Relaxed structures from a DFT study of Li on In's site in In2O3 (Ia-3)

They can include metastable forms and reference structures, such as a clean host or a free molecule. Learned potentials proposed many of the starting structures, and made any amorphous part.

A periodic cell (In31LiO48, charge -2), relaxed in r2SCAN:
80
Lattice="0 0 -10.1568 0 10.1568 0 10.1568 0 0" pbc="T T T"
Li 0.013 0.024 -10.131
In 7.677 2.137 -10.146
In 7.639 7.301 -10.148
O 3.663 1.343 -9.181
O 6.505 3.717 -9.199
O 1.431 6.41 -9.208
O 8.711 8.793 -9.178
O 9.179 1.44 -8.796
O 0.977 3.665 -8.816
O 6.051 6.487 -8.813
O 4.13 8.723 -8.828
O 6.406 0.951 -8.727
O 3.735 4.104 -8.737
O 8.825 6.022 -8.726
O 1.357 9.188 -8.727
In 5.085 2.525 -7.973
In 0.011 7.68 -8.024
In 8.017 10.144 -7.679
In 2.184 5.087 -7.635
In 7.281 5.061 -7.633
In 2.852 10.145 -7.643
In 10.144 2.518 -7.304
In 5.093 7.629 -7.285
O 1.342 0.978 -6.495
O 8.809 4.104 -6.49
O 3.739 6.045 -6.511
O 6.437 9.197 -6.508
O 4.102 1.421 -6.422
O 6.044 3.648 -6.418
O 0.958 6.506 -6.444
O 9.204 8.725 -6.41
O 1.421 3.736 -6.056
O 3.667 8.81 -6.056
O 8.722 1.33 -6.026
O 6.507 6.415 -6.048
In 5.076 -0.001 -5.081
In 10.155 0 -5.081
In 2.523 2.185 -5.072
In 7.628 2.874 -5.064
In 5.077 5.078 -5.081
In 10.155 5.078 -5.083
In 2.526 7.281 -5.099
In 7.63 7.971 -5.089
O 6.486 1.345 -4.107
O 3.647 3.74 -4.114
O 8.733 6.419 -4.108
O 1.431 8.826 -4.141
O 0.95 1.431 -3.75
O 3.715 0.959 -3.653
O 9.196 3.65 -3.721
O 6.415 4.11 -3.651
O 1.345 6.05 -3.675
O 4.11 6.509 -3.744
O 6.051 8.734 -3.739
O 8.811 9.178 -3.667
In 5.06 2.526 -2.878
In 0.01 7.636 -2.861
In 2.135 0.01 -2.481
In 7.301 0.011 -2.519
In 2.873 5.094 -2.53
In 7.971 5.069 -2.527
In 5.069 7.632 -2.188
In 10.142 2.477 -2.139
O 8.792 0.979 -1.443
O 1.33 4.132 -1.436
O 6.419 6.051 -1.424
O 0.988 8.703 -1.375
O 3.751 9.207 -1.434
O 6.022 1.434 -1.333
O 4.103 3.668 -1.349
O 9.177 6.491 -1.347
O 1.436 1.359 -0.975
O 8.723 3.749 -0.953
O 3.651 6.438 -0.963
O 6.491 8.812 -0.98
In 5.078 0 -0.002
In 2.516 2.854 -0.014
In -0.001 5.079 -0.003
In 5.077 5.077 -0.003
In 2.479 8.019 -0.016

A periodic cell (In31LiO48), relaxed in r2SCAN:
80
Lattice="0 0 -10.1568 0 10.1568 0 10.1568 0 0" pbc="T T T"
In 5.105 0.025 -10.154
In 0.015 5.056 -10.151
In 2.572 2.903 -10.138
In 5.125 5.062 -10.146
In 7.634 7.303 -10.137
In 7.666 2.188 -10.027
In 2.683 7.908 -9.979
Li 0.056 0.066 -9.887
O 3.702 1.341 -9.187
O 6.522 3.737 -9.16
O 1.449 6.4 -9.198
O 8.692 8.781 -9.142
O 9.186 1.429 -8.821
O 0.988 3.664 -8.8
O 8.836 5.998 -8.758
O 6.052 6.497 -8.802
O 4.211 8.757 -8.773
O 1.408 9.146 -8.823
O 6.415 0.966 -8.699
O 3.756 4.116 -8.715
In 0.014 7.659 -8.025
In 5.085 2.536 -7.932
In 8.004 10.128 -7.651
In 2.861 -0.001 -7.642
In 2.194 5.073 -7.592
In 7.294 5.073 -7.61
In 10.148 2.525 -7.295
In 5.091 7.604 -7.236
O 1.339 0.952 -6.516
O 8.821 4.108 -6.484
O 3.736 6.046 -6.481
O 6.418 9.186 -6.499
O 4.098 1.414 -6.408
O 6.054 3.641 -6.399
O 0.968 6.516 -6.426
O 9.24 8.72 -6.429
O 8.735 1.335 -6.049
O 1.427 3.728 -6.04
O 6.497 6.388 -6.044
O 3.614 8.813 -6.032
In 0.002 0.004 -5.089
In 2.552 2.193 -5.081
In 7.638 2.865 -5.069
In 0.008 5.077 -5.074
In 5.073 5.057 -5.068
In 7.603 7.94 -5.148
In 5.059 10.146 -5.072
In 2.511 7.283 -5.05
O 6.504 1.322 -4.102
O 3.658 3.728 -4.094
O 8.698 6.4 -4.115
O 1.409 8.81 -3.953
O 0.977 1.451 -3.791
O 8.714 9.17 -3.818
O 9.214 3.639 -3.711
O 4.095 6.484 -3.723
O 5.993 8.697 -3.744
O 3.757 0.966 -3.602
O 6.434 4.097 -3.645
O 1.313 6.075 -3.635
In 5.118 2.528 -2.865
In 10.031 7.674 -2.926
In 7.267 10.086 -2.582
In 2.132 0.108 -2.475
In 7.985 5.046 -2.53
In 2.883 5.08 -2.538
In 0.094 2.528 -2.176
In 5.051 7.6 -2.192
O 9.16 0.527 -1.622
O 0.005 9.542 -1.585
O 1.363 4.167 -1.412
O 6.47 6.046 -1.413
O 3.562 9.143 -1.364
O 6.251 1.42 -1.333
O 4.166 3.649 -1.335
O 9.25 6.514 -1.346
O 1.513 1.447 -0.983
O 8.766 3.607 -0.988
O 6.43 8.809 -0.991
O 3.69 6.408 -0.94

A periodic cell (In31LiO48, charge +2), relaxed in r2SCAN:
80
Lattice="0 0 -10.1568 0 10.1568 0 10.1568 0 0" pbc="T T T"
In 7.667 2.165 -10.055
In 0.016 5.058 -10.145
In 2.724 7.883 -9.985
Li 0.472 0.463 -9.702
O 8.725 8.954 -9.531
O 3.662 1.328 -9.216
O 6.551 3.743 -9.19
O 1.461 6.393 -9.208
O 9.219 1.432 -8.768
O 0.984 3.655 -8.821
O 8.833 6.172 -8.771
O 6.051 6.49 -8.841
O 4.217 8.758 -8.771
O 1.412 9.15 -8.838
O 6.42 0.96 -8.723
O 3.758 4.096 -8.744
In 5.089 2.544 -7.966
In 0.114 7.651 -8.005
In 7.997 0.102 -7.592
In 2.229 5.057 -7.61
In 7.301 5.093 -7.632
In 2.899 10.143 -7.629
In 0.019 2.539 -7.263
In 5.107 7.599 -7.251
O 1.359 0.922 -6.494
O 8.833 4.12 -6.527
O 3.748 6.05 -6.506
O 9.208 8.755 -6.54
O 6.46 9.194 -6.535
O 4.123 1.411 -6.445
O 6.07 3.646 -6.437
O 0.996 6.529 -6.415
O 1.447 3.723 -6.061
O 6.509 6.402 -6.069
O 8.774 1.348 -5.992
O 3.632 8.81 -6.02
In 7.618 7.943 -5.151
In 5.101 0 -5.123
In 2.582 2.197 -5.114
In 7.631 2.883 -5.095
In 0.019 5.055 -5.115
In 5.085 5.053 -5.103
In 0.022 10.151 -5.07
In 2.551 7.269 -5.048
O 8.698 6.373 -4.169
O 6.532 1.314 -4.122
O 3.673 3.72 -4.119
O 0.995 1.431 -3.756
O 6.018 8.678 -3.789
O 1.409 8.799 -3.845
O 3.8 0.975 -3.663
O 9.227 3.628 -3.736
O 6.439 4.09 -3.683
O 1.336 6.023 -3.666
O 4.103 6.467 -3.748
O 8.806 9.161 -3.694
In 10.068 7.523 -2.997
In 5.132 2.543 -2.89
In 7.978 5.013 -2.569
In 2.904 5.05 -2.556
In 7.185 10.067 -2.6
In 2.272 0.146 -2.526
In 0.116 2.572 -2.201
In 5.044 7.573 -2.232
O 6.448 5.994 -1.47
O 6.155 1.414 -1.351
O 4.132 3.619 -1.355
O 1.374 4.134 -1.412
O 9.252 6.511 -1.368
O 3.583 9.134 -1.378
O 8.739 0.523 -1.174
O 1.396 1.321 -0.989
O 8.782 3.613 -1
O 3.687 6.391 -0.966
O 6.4 8.762 -1.008
O 9.413 9.525 -0.584
In 7.56 7.222 -0.073
In 5.091 0.017 -0.009
In 2.556 2.876 -0.008
In 5.109 5.029 -0.016

A periodic cell (In31LiO48, charge +4), relaxed in r2SCAN:
80
Lattice="0 0 -10.1568 0 10.1568 0 10.1568 0 0" pbc="T T T"
In 0.016 5.069 -10.154
In 7.66 2.19 -10.054
In 2.717 7.883 -9.99
Li 0.508 0.466 -9.672
O 8.729 8.976 -9.584
O 3.664 1.321 -9.206
O 6.544 3.75 -9.175
O 1.466 6.383 -9.195
O 9.206 1.426 -8.762
O 0.978 3.65 -8.823
O 3.749 4.091 -8.75
O 8.833 6.196 -8.778
O 6.054 6.489 -8.845
O 4.21 8.753 -8.769
O 1.404 9.136 -8.832
O 6.426 0.971 -8.726
In 5.081 2.546 -7.956
In 0.123 7.644 -7.985
In 7.968 0.112 -7.56
In 2.24 5.058 -7.605
In 7.305 5.101 -7.629
In 2.89 10.134 -7.62
In 0.021 2.547 -7.268
In 5.102 7.595 -7.252
O 9.199 8.771 -6.557
O 1.349 0.928 -6.503
O 8.836 4.124 -6.539
O 3.75 6.044 -6.499
O 6.446 9.192 -6.521
O 4.12 1.406 -6.443
O 6.069 3.646 -6.434
O 1.004 6.529 -6.405
O 1.446 3.72 -6.073
O 6.504 6.404 -6.075
O 8.775 1.364 -6.001
O 3.625 8.809 -6.017
In 7.615 7.94 -5.152
In 2.584 2.198 -5.116
In 7.63 2.894 -5.094
In 0.016 5.058 -5.123
In 5.088 5.051 -5.105
In 0.027 10.154 -5.065
In 5.083 10.151 -5.115
In 2.549 7.279 -5.041
O 8.699 6.379 -4.173
O 6.535 1.308 -4.13
O 3.668 3.727 -4.117
O 1.005 1.437 -3.763
O 6.008 8.682 -3.777
O 1.4 8.799 -3.832
O 3.805 0.985 -3.659
O 9.226 3.637 -3.745
O 6.436 4.084 -3.686
O 1.34 6.018 -3.676
O 4.109 6.466 -3.748
O 8.796 9.172 -3.696
In 10.072 7.519 -3.004
In 5.136 2.539 -2.889
In 7.977 5.01 -2.571
In 2.903 5.052 -2.557
In 7.182 10.063 -2.611
In 2.273 0.141 -2.523
In 0.141 2.604 -2.222
In 5.039 7.573 -2.231
O 6.444 5.982 -1.474
O 6.18 1.404 -1.354
O 4.143 3.618 -1.357
O 1.386 4.144 -1.399
O 9.253 6.513 -1.374
O 3.585 9.133 -1.372
O 8.751 0.477 -1.134
O 1.395 1.331 -1.004
O 8.793 3.6 -1.003
O 3.689 6.39 -0.97
O 6.408 8.752 -1.004
O 9.395 9.491 -0.598
In 7.556 7.194 -0.085
In 5.092 0.013 -0.003
In 2.566 2.861 -0.016
In 5.107 5.027 -0.014

A periodic cell (In31LiO48, charge -1, atomic moments summing to 0.9 μB), relaxed in r2SCAN:
80
Lattice="0 0 -10.1568 0 10.1568 0 10.1568 0 0" pbc="T T T"
In 7.629 7.293 -10.153
Li 0.012 0.026 -10.133
In 7.669 2.15 -10.141
O 3.662 1.342 -9.188
O 6.507 3.721 -9.198
O 1.43 6.409 -9.204
O 8.716 8.799 -9.18
O 9.178 1.429 -8.799
O 0.971 3.663 -8.817
O 6.047 6.492 -8.815
O 4.121 8.727 -8.825
O 6.408 0.955 -8.728
O 3.733 4.102 -8.739
O 8.824 6.04 -8.725
O 1.354 9.184 -8.738
In 5.082 2.53 -7.97
In 0.018 7.669 -8.013
In 8.003 10.148 -7.665
In 2.188 5.084 -7.63
In 7.277 5.067 -7.628
In 2.854 10.149 -7.64
In 10.149 2.52 -7.302
In 5.087 7.624 -7.28
O 1.341 0.971 -6.494
O 8.812 4.104 -6.497
O 3.738 6.045 -6.51
O 6.434 9.194 -6.509
O 4.1 1.419 -6.426
O 6.044 3.649 -6.42
O 0.959 6.509 -6.439
O 9.202 8.726 -6.416
O 1.419 3.734 -6.057
O 3.659 8.813 -6.055
O 8.726 1.333 -6.034
O 6.506 6.416 -6.049
In -0.001 -0.001 -5.079
In 2.529 2.189 -5.075
In 7.623 2.878 -5.07
In 5.077 5.077 -5.082
In 10.155 5.077 -5.083
In 2.53 7.277 -5.092
In 7.624 7.966 -5.088
In 5.076 10.155 -5.082
O 6.491 1.342 -4.109
O 3.648 3.739 -4.114
O 8.732 6.419 -4.109
O 1.432 8.824 -4.117
O 3.72 0.96 -3.651
O 0.954 1.431 -3.748
O 9.194 3.649 -3.724
O 6.416 4.11 -3.652
O 1.342 6.049 -3.669
O 4.109 6.507 -3.743
O 6.051 8.734 -3.738
O 8.815 9.181 -3.666
In 5.067 2.531 -2.882
In 0.002 7.627 -2.867
In 2.149 0.021 -2.489
In 7.295 0.005 -2.528
In 2.877 5.089 -2.536
In 7.966 5.071 -2.532
In 10.145 2.494 -2.152
In 5.072 7.625 -2.193
O 8.795 0.981 -1.44
O 1.332 4.124 -1.434
O 6.419 6.051 -1.425
O 0.986 8.711 -1.368
O 3.744 9.202 -1.432
O 6.04 1.433 -1.335
O 4.104 3.66 -1.347
O 9.181 6.494 -1.343
O 1.426 1.357 -0.977
O 8.726 3.745 -0.956
O 3.65 6.434 -0.965
O 6.493 8.816 -0.976
In 5.079 0.001 -0.002
In 2.518 2.859 -0.011
In 5.077 5.076 -0.004
In 10.155 5.079 -0.001
In 2.495 8.002 -0.011

A periodic cell (In31LiO48, charge +1, atomic moments summing to 0.9 μB), relaxed in r2SCAN:
80
Lattice="0 0 -10.1568 0 10.1568 0 10.1568 0 0" pbc="T T T"
In 2.57 2.872 -10.151
In 5.127 5.046 -10.154
In 7.626 7.288 -10.154
In 5.112 0.017 -10.148
In 7.669 2.18 -10.056
In 0.022 5.051 -10.142
In 2.711 7.889 -9.974
Li 0.327 0.295 -9.783
O 3.685 1.327 -9.203
O 6.536 3.733 -9.18
O 1.458 6.395 -9.199
O 8.69 8.775 -9.159
O 9.2 1.435 -8.82
O 0.999 3.644 -8.817
O 8.844 6.016 -8.766
O 6.055 6.49 -8.819
O 4.22 8.754 -8.763
O 1.426 9.146 -8.834
O 6.427 0.965 -8.714
O 3.761 4.102 -8.729
In 5.094 2.538 -7.956
In 0.033 7.661 -8.028
In 8.019 10.148 -7.652
In 2.214 5.067 -7.605
In 7.299 5.074 -7.627
In 2.872 10.146 -7.632
In 10.155 2.525 -7.292
In 5.104 7.593 -7.241
O 1.344 0.934 -6.495
O 8.826 4.102 -6.505
O 3.744 6.047 -6.491
O 6.437 9.182 -6.516
O 4.106 1.411 -6.436
O 6.06 3.64 -6.419
O 0.98 6.528 -6.425
O 9.248 8.728 -6.424
O 1.435 3.723 -6.062
O 6.509 6.391 -6.055
O 8.748 1.33 -6.041
O 3.604 8.813 -6.013
In 0 0.006 -5.064
In 2.567 2.201 -5.109
In 7.636 2.868 -5.092
In 0.01 5.065 -5.111
In 5.082 5.056 -5.089
In 7.616 7.942 -5.149
In 5.081 10.15 -5.118
In 2.523 7.276 -5.043
O 6.507 1.322 -4.13
O 3.664 3.727 -4.11
O 8.693 6.376 -4.139
O 0.998 1.438 -3.762
O 5.989 8.68 -3.777
O 1.396 8.809 -3.811
O 9.221 3.634 -3.731
O 6.439 4.095 -3.664
O 1.324 6.039 -3.662
O 4.098 6.476 -3.731
O 8.755 9.16 -3.734
O 3.796 0.981 -3.645
In 10.038 7.576 -2.967
In 5.131 2.546 -2.878
In 7.173 10.075 -2.619
In 2.262 0.144 -2.504
In 7.982 5.028 -2.541
In 2.897 5.067 -2.546
In 0.119 2.575 -2.199
In 5.061 7.578 -2.203
O 8.921 0.683 -1.527
O 1.382 4.138 -1.409
O 6.481 6.032 -1.425
O 9.276 6.525 -1.35
O 3.585 9.135 -1.363
O 6.19 1.419 -1.342
O 4.15 3.636 -1.344
O 9.576 9.652 -1.155
O 1.447 1.355 -0.989
O 8.781 3.62 -1.001
O 6.426 8.796 -1.004
O 3.697 6.396 -0.949

A periodic cell (In31LiO48, charge +3, atomic moments summing to 0.9 μB), relaxed in r2SCAN:
80
Lattice="0 0 -10.1568 0 10.1568 0 10.1568 0 0" pbc="T T T"
In 0.025 5.073 -10.151
In 7.655 2.201 -10.052
In 2.724 7.88 -9.985
Li 0.506 0.475 -9.679
O 8.728 8.959 -9.554
O 3.666 1.318 -9.215
O 6.55 3.756 -9.183
O 1.472 6.386 -9.192
O 9.201 1.425 -8.765
O 0.975 3.647 -8.83
O 8.836 6.196 -8.78
O 6.049 6.489 -8.844
O 4.21 8.755 -8.768
O 1.406 9.137 -8.837
O 6.427 0.974 -8.724
O 3.754 4.085 -8.743
In 5.082 2.548 -7.956
In 0.13 7.644 -7.98
In 2.241 5.055 -7.606
In 7.3 5.101 -7.63
In 2.891 10.138 -7.622
In 7.959 0.125 -7.546
In 0.025 2.55 -7.268
In 5.097 7.592 -7.251
O 9.193 8.773 -6.557
O 1.347 0.925 -6.505
O 8.837 4.126 -6.542
O 3.752 6.044 -6.506
O 6.44 9.195 -6.518
O 4.116 1.409 -6.442
O 6.07 3.646 -6.435
O 1.001 6.531 -6.405
O 1.447 3.719 -6.075
O 6.506 6.406 -6.075
O 8.778 1.37 -6.002
O 3.62 8.81 -6.017
In 7.607 7.944 -5.151
In 0.023 0.004 -5.066
In 2.586 2.198 -5.117
In 7.625 2.894 -5.099
In 0.019 5.06 -5.131
In 5.085 5.051 -5.107
In 5.076 10.152 -5.112
In 2.554 7.27 -5.045
O 8.697 6.383 -4.179
O 6.532 1.307 -4.137
O 3.669 3.725 -4.123
O 1.004 1.44 -3.767
O 9.229 3.646 -3.752
O 6.004 8.673 -3.779
O 1.397 8.802 -3.832
O 3.803 0.979 -3.651
O 6.438 4.083 -3.685
O 1.339 6.014 -3.677
O 4.107 6.469 -3.748
O 8.794 9.178 -3.685
In 10.076 7.513 -3.017
In 5.135 2.538 -2.895
In 7.978 5.009 -2.577
In 2.917 5.053 -2.561
In 7.16 10.059 -2.623
In 2.269 0.144 -2.523
In 0.163 2.631 -2.239
In 5.036 7.57 -2.226
O 6.448 5.977 -1.476
O 6.195 1.401 -1.358
O 4.148 3.61 -1.356
O 1.397 4.153 -1.401
O 9.259 6.519 -1.377
O 3.58 9.138 -1.37
O 8.739 0.441 -1.104
O 1.386 1.34 -1.012
O 8.803 3.596 -1.009
O 3.695 6.388 -0.961
O 6.413 8.749 -0.997
O 9.395 9.477 -0.564
In 7.546 7.176 -0.083
In 5.097 0.014 -0.001
In 2.571 2.865 -0.014
In 5.103 5.022 -0.011

A periodic cell (In31LiO48, charge -2), relaxed in r2SCAN:
80
Lattice="0 0 -10.1568 0 10.1568 0 10.1568 0 0" pbc="T T T"
In 7.606 2.185 -10.153
In 0.003 5.078 -10.153
In 0.042 0.003 -10.114
In 5.035 0.003 -10.111
In 2.556 2.862 -10.147
In 5.064 5.093 -10.146
In 7.605 7.283 -10.146
In 2.557 8.016 -10.088
O 3.683 1.379 -9.23
O 6.491 3.734 -9.195
O 1.432 6.402 -9.2
O 8.711 8.824 -9.194
O 4.152 8.697 -8.855
O 9.186 1.438 -8.816
O 0.962 3.648 -8.82
O 6.056 6.495 -8.802
O 6.442 0.969 -8.734
O 3.731 4.138 -8.733
O 8.825 6.058 -8.729
O 1.339 9.193 -8.727
In 5.032 2.495 -7.96
In 0.045 7.659 -7.977
In 7.962 -0.001 -7.62
In 2.184 5.078 -7.62
In 7.272 5.078 -7.62
Li 2.831 10.136 -7.618
In 0.046 2.494 -7.263
In 5.03 7.661 -7.281
O 1.342 0.96 -6.512
O 8.826 4.097 -6.512
O 3.731 6.02 -6.506
O 6.441 9.186 -6.504
O 4.162 1.47 -6.376
O 6.057 3.663 -6.438
O 0.962 6.505 -6.42
O 9.185 8.717 -6.424
O 8.712 1.331 -6.047
O 1.433 3.752 -6.041
O 6.491 6.423 -6.046
O 3.677 8.782 -6.015
In 2.558 2.138 -5.151
In 7.606 2.872 -5.095
In 0.003 5.076 -5.087
In 5.064 5.063 -5.095
In 2.555 7.296 -5.094
In 7.607 7.971 -5.087
In 0.043 10.152 -5.127
In 5.036 10.154 -5.129
O 6.497 1.336 -4.112
O 3.638 3.722 -4.117
O 8.727 6.42 -4.112
O 1.415 8.807 -4.098
O 0.966 1.427 -3.739
O 9.179 3.654 -3.739
O 6.415 4.104 -3.659
O 1.341 6.049 -3.659
O 4.117 6.485 -3.73
O 6.043 8.735 -3.736
O 8.818 9.199 -3.67
O 3.729 0.958 -3.638
In 5.059 2.521 -2.893
In 10.156 7.627 -2.885
In 2.184 0 -2.54
In 7.266 0 -2.541
In 2.884 5.078 -2.542
In 7.953 5.077 -2.542
In 10.156 2.527 -2.198
In 5.059 7.634 -2.19
O 8.818 0.956 -1.413
O 4.118 3.673 -1.355
O 1.341 4.106 -1.424
O 6.415 6.051 -1.426
O 3.729 9.196 -1.443
O 6.045 1.421 -1.347
O 9.179 6.501 -1.345
O 0.965 8.728 -1.344
O 1.415 1.349 -0.982
O 8.728 3.735 -0.972
O 3.639 6.434 -0.966
O 6.496 8.82 -0.97

A periodic cell (In31LiO48), relaxed in r2SCAN:
80
Lattice="0 0 -10.1568 0 10.1568 0 10.1568 0 0" pbc="T T T"
In 5.037 0.009 -10.116
In 10.152 0.075 -10.134
In 5.098 5.077 -10.149
In 7.621 7.292 -10.136
O 3.672 1.377 -9.237
O 6.487 3.735 -9.18
O 8.8 8.823 -9.18
O 1.409 6.57 -9.147
O 9.13 1.468 -8.852
O 0.971 3.707 -8.837
O 6.043 6.526 -8.807
O 4.033 8.731 -8.833
O 6.421 0.968 -8.726
O 3.728 4.147 -8.742
O 8.815 6.048 -8.723
O 1.148 9.641 -8.192
In 5.012 2.499 -7.954
In 10.123 7.612 -7.886
In 7.948 0 -7.618
In 2.2 5.079 -7.619
In 7.25 5.078 -7.618
Li 3.074 10.156 -7.607
In 10.126 2.542 -7.351
In 5.013 7.658 -7.283
O 1.158 0.506 -7.052
O 8.816 4.107 -6.514
O 3.728 6.01 -6.494
O 6.421 9.189 -6.51
O 4.033 1.427 -6.401
O 6.043 3.63 -6.429
O 0.971 6.449 -6.4
O 9.129 8.688 -6.385
O 8.805 1.333 -6.058
O 1.41 3.585 -6.09
O 6.488 6.421 -6.056
O 3.67 8.783 -6.002
In 2.651 2.217 -5.059
In 7.622 2.862 -5.101
In 0.008 5.046 -5.073
In 5.099 5.08 -5.087
In 2.574 7.281 -5.07
In 7.581 7.941 -5.054
In 5.037 10.148 -5.119
In 10.154 10.08 -5.104
O 6.509 1.329 -4.138
O 3.681 3.762 -4.1
O 8.745 6.409 -4.099
O 1.417 8.801 -4.051
O 1.009 1.405 -3.883
O 9.202 3.634 -3.752
O 6.448 4.106 -3.665
O 1.353 6.038 -3.655
O 4.138 6.49 -3.723
O 6.054 8.744 -3.731
O 3.763 0.984 -3.614
O 8.828 9.169 -3.627
In 5.116 2.544 -2.878
In 0.015 7.616 -2.845
In 2.221 0 -2.54
In 7.268 -0.001 -2.54
In 2.905 5.079 -2.539
In 7.973 5.079 -2.54
In 0.015 2.539 -2.235
In 5.115 7.614 -2.201
O 8.828 0.986 -1.453
O 3.762 9.173 -1.464
O 4.138 3.668 -1.357
O 1.352 4.117 -1.425
O 6.447 6.05 -1.415
O 6.055 1.412 -1.348
O 9.201 6.523 -1.328
O 1.008 8.751 -1.198
O 1.416 1.355 -1.028
O 8.745 3.747 -0.982
O 3.68 6.397 -0.979
O 6.508 8.828 -0.941
In 7.581 2.216 -0.025
In 2.573 2.877 -0.011
In 0.008 5.11 -0.007
In 2.649 7.941 -0.017

A periodic cell (In31LiO48, charge +2), relaxed in r2SCAN:
80
Lattice="0 0 -10.1568 0 10.1568 0 10.1568 0 0" pbc="T T T"
In 2.639 7.955 -10.114
O 3.733 1.417 -9.269
O 6.494 3.742 -9.202
O 8.831 8.825 -9.16
O 1.408 6.536 -9.146
O 6.067 6.516 -8.87
O 9.22 1.435 -8.843
O 0.979 3.721 -8.849
O 4.106 8.772 -8.839
O 6.469 0.982 -8.721
O 3.742 4.178 -8.732
O 8.804 6.034 -8.733
O 1.346 9.261 -8.057
In 5.041 2.547 -7.971
Li 3.353 0.183 -7.862
In 10.077 7.541 -7.86
In 2.215 5.109 -7.636
In 7.227 5.083 -7.65
In 7.96 10.147 -7.613
In 10.036 2.699 -7.389
In 5.066 7.622 -7.401
O 1.828 9.738 -6.737
O 8.767 4.141 -6.502
O 3.715 6.19 -6.507
O 6.277 9.197 -6.523
O 4.012 1.434 -6.428
O 6.021 3.659 -6.429
O 0.924 6.387 -6.382
O 9.077 8.709 -6.351
O 3.013 8.968 -6.256
O 8.926 1.338 -6.089
O 1.393 3.566 -6.121
O 6.467 6.444 -6.099
In 5.083 0.128 -5.129
In 7.622 2.895 -5.104
In 5.08 5.133 -5.093
In 2.633 2.252 -5.045
In 10.131 5.031 -5.035
In 2.441 7.229 -5.04
In 7.527 7.925 -5.027
In 10.07 10.065 -4.966
O 6.551 1.364 -4.158
O 3.665 3.811 -4.122
O 8.71 6.404 -4.091
O 1.377 8.78 -3.989
O 1.017 1.387 -3.877
O 9.185 3.616 -3.75
O 4.076 6.566 -3.766
O 5.963 8.797 -3.784
O 6.426 4.136 -3.687
O 3.775 1.002 -3.642
O 1.303 6.013 -3.623
O 8.764 9.136 -3.578
In 5.119 2.594 -2.883
In 10.145 7.599 -2.802
In 2.237 0.003 -2.518
In 7.241 0.023 -2.54
In 2.894 5.104 -2.526
In 7.949 5.074 -2.534
In 0.022 2.552 -2.228
In 5.082 7.641 -2.208
O 8.819 1.001 -1.472
O 6.424 6.079 -1.458
O 6.066 1.45 -1.368
O 4.125 3.682 -1.366
O 1.357 4.109 -1.432
O 3.759 9.194 -1.434
O 9.186 6.514 -1.318
O 1.009 8.743 -1.165
O 1.416 1.347 -1.014
O 8.751 3.757 -0.982
O 3.668 6.425 -0.98
O 6.526 8.841 -0.973
In 10.106 0.051 -0.057
In 5.087 0.036 -0.004
In 7.607 2.23 -0.031
In 2.571 2.893 -0.019
In 0.025 5.121 -0.027
In 5.1 5.082 -0.036
In 7.633 7.301 -0.015

A periodic cell (In31LiO48, charge +4), relaxed in r2SCAN:
80
Lattice="0 0 -10.1568 0 10.1568 0 10.1568 0 0" pbc="T T T"
In 2.631 7.944 -10.13
O 3.747 1.421 -9.271
O 6.489 3.739 -9.195
O 8.836 8.819 -9.157
O 1.402 6.545 -9.139
O 0.985 3.724 -8.853
O 6.07 6.504 -8.877
O 9.215 1.433 -8.847
O 4.096 8.771 -8.831
O 6.463 0.988 -8.717
O 3.743 4.166 -8.726
O 8.796 6.031 -8.732
O 1.344 9.248 -8.093
Li 3.395 0.197 -7.869
In 5.043 2.551 -7.95
In 10.052 7.519 -7.853
In 2.216 5.103 -7.627
In 7.234 5.08 -7.64
In 7.969 10.149 -7.609
In 10.036 2.698 -7.393
In 5.09 7.611 -7.405
O 1.815 9.723 -6.813
O 8.768 4.137 -6.503
O 3.712 6.218 -6.504
O 6.27 9.197 -6.529
O 4.015 1.406 -6.424
O 6.015 3.661 -6.42
O 0.925 6.379 -6.383
O 9.089 8.713 -6.346
O 2.922 8.964 -6.342
O 8.921 1.341 -6.088
O 1.397 3.556 -6.121
O 6.472 6.441 -6.097
In 5.128 0.146 -5.11
In 7.63 2.901 -5.097
In 5.077 5.142 -5.085
In 2.638 2.259 -5.039
In 10.132 5.02 -5.037
In 2.425 7.214 -5.032
In 7.537 7.917 -5.024
In 10.036 10.088 -4.94
O 6.567 1.377 -4.135
O 3.673 3.815 -4.117
O 8.722 6.406 -4.091
O 1.38 8.783 -4.02
O 1.023 1.384 -3.867
O 4.065 6.577 -3.768
O 5.978 8.796 -3.782
O 9.184 3.621 -3.743
O 6.424 4.149 -3.683
O 3.784 1 -3.648
O 1.3 6.008 -3.614
O 8.764 9.131 -3.56
In 5.124 2.6 -2.879
In 10.147 7.599 -2.797
In 2.243 0.004 -2.526
In 7.244 0.025 -2.532
In 2.899 5.104 -2.528
In 7.951 5.079 -2.537
In 0.023 2.553 -2.232
In 5.079 7.642 -2.217
O 8.819 1.015 -1.476
O 6.423 6.084 -1.456
O 6.068 1.449 -1.359
O 4.117 3.677 -1.359
O 1.357 4.11 -1.433
O 3.759 9.193 -1.426
O 9.181 6.511 -1.315
O 1.011 8.75 -1.176
O 1.419 1.346 -1.006
O 8.751 3.761 -0.974
O 3.674 6.42 -0.979
O 6.513 8.841 -0.963
In 10.093 0.047 -0.068
In 5.092 0.036 -0.013
In 7.612 2.236 -0.026
In 2.562 2.89 -0.02
In 0.022 5.124 -0.021
In 5.096 5.078 -0.038
In 7.636 7.304 -0.013
